Relaxed structures: K4SnO4

Biaxial strain was applied to K4SnO4 in the (001) plane. Positive strain is tensile. The atoms and the rest of the lattice relaxed, so that the only stress is the imposed one.

K4SnO4 (P-1), relaxed in PBEsol (VASP):
{"group": "P-1", "cell": {"a": 6.487, "b": 6.489, "c": 9.749, "alpha": 80.01, "beta": 71.6, "gamma": 67.32}, "sites": [["K", "2i", 0.0422, 0.273, 0.388], ["K", "2i", 0.2387, 0.2582, 0.9784], ["K", "2i", 0.4058, 0.7612, 0.8285], ["K", "2i", 0.4859, 0.2284, 0.5609], ["O", "2i", 0.1562, 0.6384, 0.0821], ["O", "2i", 0.1589, 0.0343, 0.6429], ["O", "2i", 0.2978, 0.5303, 0.3774], ["O", "2i", 0.3508, 0.9682, 0.1932], ["Sn", "2i", 0.1556, 0.7786, 0.2461]]}

K4SnO4 (P-1), -0.5% biaxial strain in the (001) plane, relaxed in PBEsol (VASP):
{"group": "P-1", "cell": {"a": 6.454, "b": 6.457, "c": 9.8, "alpha": 80.0, "beta": 71.62, "gamma": 67.33}, "sites": [["K", "2i", 0.0413, 0.2732, 0.3888], ["K", "2i", 0.2394, 0.2584, 0.9795], ["K", "2i", 0.4035, 0.7621, 0.828], ["K", "2i", 0.4852, 0.2283, 0.5612], ["O", "2i", 0.1551, 0.6407, 0.0826], ["O", "2i", 0.1588, 0.0333, 0.642], ["O", "2i", 0.2992, 0.5292, 0.3767], ["O", "2i", 0.3523, 0.9694, 0.1938], ["Sn", "2i", 0.1562, 0.779, 0.2464]]}

K4SnO4 (P-1), -1% biaxial strain in the (001) plane, relaxed in PBEsol (VASP):
{"group": "P-1", "cell": {"a": 6.422, "b": 6.424, "c": 9.848, "alpha": 80.01, "beta": 71.68, "gamma": 67.33}, "sites": [["K", "2i", 0.0403, 0.2734, 0.3896], ["K", "2i", 0.24, 0.2585, 0.9804], ["K", "2i", 0.4016, 0.7626, 0.8277], ["K", "2i", 0.4847, 0.2282, 0.5613], ["O", "2i", 0.1544, 0.6425, 0.0831], ["O", "2i", 0.1587, 0.0325, 0.6413], ["O", "2i", 0.3005, 0.5282, 0.376], ["O", "2i", 0.3535, 0.9706, 0.1942], ["Sn", "2i", 0.1566, 0.7793, 0.2465]]}

K4SnO4 (P-1), -1.5% biaxial strain in the (001) plane, relaxed in PBEsol (VASP):
{"group": "P-1", "cell": {"a": 6.39, "b": 6.392, "c": 9.896, "alpha": 80.02, "beta": 71.74, "gamma": 67.33}, "sites": [["K", "2i", 0.0394, 0.2736, 0.3905], ["K", "2i", 0.2406, 0.2585, 0.9812], ["K", "2i", 0.3994, 0.7632, 0.8274], ["K", "2i", 0.4843, 0.228, 0.5614], ["O", "2i", 0.1537, 0.6443, 0.0835], ["O", "2i", 0.1586, 0.0318, 0.6406], ["O", "2i", 0.302, 0.5272, 0.3753], ["O", "2i", 0.3547, 0.9718, 0.1947], ["Sn", "2i", 0.1571, 0.7796, 0.2466]]}

K4SnO4 (P-1), -1.5% biaxial strain in the (001) plane, other dimensions held, relaxed in PBEsol (VASP):
{"group": "P-1", "cell": {"a": 6.39, "b": 6.392, "c": 9.734, "alpha": 80.14, "beta": 71.85, "gamma": 67.33}, "sites": [["K", "2i", 0.0379, 0.2767, 0.3871], ["K", "2i", 0.2398, 0.2578, 0.9781], ["K", "2i", 0.4044, 0.7599, 0.8285], ["K", "2i", 0.4852, 0.2267, 0.5612], ["O", "2i", 0.1567, 0.6381, 0.0823], ["O", "2i", 0.1605, 0.031, 0.6417], ["O", "2i", 0.3006, 0.5282, 0.3773], ["O", "2i", 0.3529, 0.972, 0.1937], ["Sn", "2i", 0.1561, 0.7796, 0.2465]]}
